Relaxed structures: RbAg3Se2

In RbAg3Se2, one Se atom in 12 was replaced by S or As. All runs used one cell of 36 atoms, in which the atoms and the lattice relaxed.

S substituting for Se in RbAg3Se2 (P-3m1), 1 in 12, relaxed in r2SCAN:
{"group": "P31m", "cell": {"a": 10.125, "c": 12.643}, "sites": [["Ag", "3c", 0, 0.833, 0.2484], ["Ag", "3c", 0, 0.8335, 0.7515], ["Ag", "6d", 0.1666, 0.6665, 0.7523], ["Ag", "6d", 0.1667, 0.6664, 0.2496], ["Rb", "3c", 0, 0.3246, 0.9971], ["Rb", "3c", 0, 0.3332, 0.5002], ["S", "1a", 0, 0, 0.8867], ["Se", "1a", 0, 0, 0.3952], ["Se", "2b", "1/3", "2/3", 0.3968], ["Se", "2b", "1/3", "2/3", 0.8992], ["Se", "3c", 0, 0.6649, 0.1023], ["Se", "3c", 0, 0.6666, 0.6054]]}

S substituting for Se in RbAg3Se2 (P-3m1), 1 in 12, relaxed in PBEsol:
{"group": "P31m", "cell": {"a": 10.048, "c": 12.217}, "sites": [["Ag", "3c", 0, 0.8329, 0.2483], ["Ag", "3c", 0, 0.8335, 0.7507], ["Ag", "6d", 0.1666, 0.6663, 0.7524], ["Ag", "6d", 0.1667, 0.6662, 0.25], ["Rb", "3c", 0, 0.3244, 0.9973], ["Rb", "3c", 0, 0.3328, 0.5001], ["S", "1a", 0, 0, 0.8883], ["Se", "1a", 0, 0, 0.3983], ["Se", "2b", "1/3", "2/3", 0.4006], ["Se", "2b", "1/3", "2/3", 0.9027], ["Se", "3c", 0, 0.6644, 0.0992], ["Se", "3c", 0, 0.6658, 0.6019]]}

As substituting for Se in RbAg3Se2 (P-3m1), 1 in 12, spin-polarized, relaxed in r2SCAN:
{"group": "P31m", "cell": {"a": 10.093, "c": 12.762}, "sites": [["Ag", "3c", 0, 0.8334, 0.2494], ["Ag", "3c", 0, 0.8364, 0.7474], ["Ag", "6d", 0.1667, 0.6668, 0.2499], ["Ag", "6d", 0.1675, 0.6701, 0.7514], ["As", "1a", 0, 0, 0.8949], ["Rb", "3c", 0, 0.3314, 0.5013], ["Rb", "3c", 0, 0.3339, 0.0006], ["Se", "1a", 0, 0, 0.3955], ["Se", "2b", "1/3", "2/3", 0.3958], ["Se", "2b", "1/3", "2/3", 0.8967], ["Se", "3c", 0, 0.6618, 0.6034], ["Se", "3c", 0, 0.6665, 0.1036]]}

As substituting for Se in RbAg3Se2 (P-3m1), 1 in 12, spin-polarized, relaxed in PBEsol:
{"group": "P31m", "cell": {"a": 10.015, "c": 12.263}, "sites": [["Ag", "3c", 0, 0.8333, 0.2483], ["Ag", "3c", 0, 0.8354, 0.7489], ["Ag", "6d", 0.1666, 0.6667, 0.2495], ["Ag", "6d", 0.1675, 0.6698, 0.7518], ["As", "1a", 0, 0, 0.9003], ["Rb", "3c", 0, 0.3311, 0.502], ["Rb", "3c", 0, 0.3324, 0.9998], ["Se", "1a", 0, 0, 0.3984], ["Se", "2b", "1/3", "2/3", 0.3995], ["Se", "2b", "1/3", "2/3", 0.9013], ["Se", "3c", 0, 0.6618, 0.5997], ["Se", "3c", 0, 0.6659, 0.0988]]}
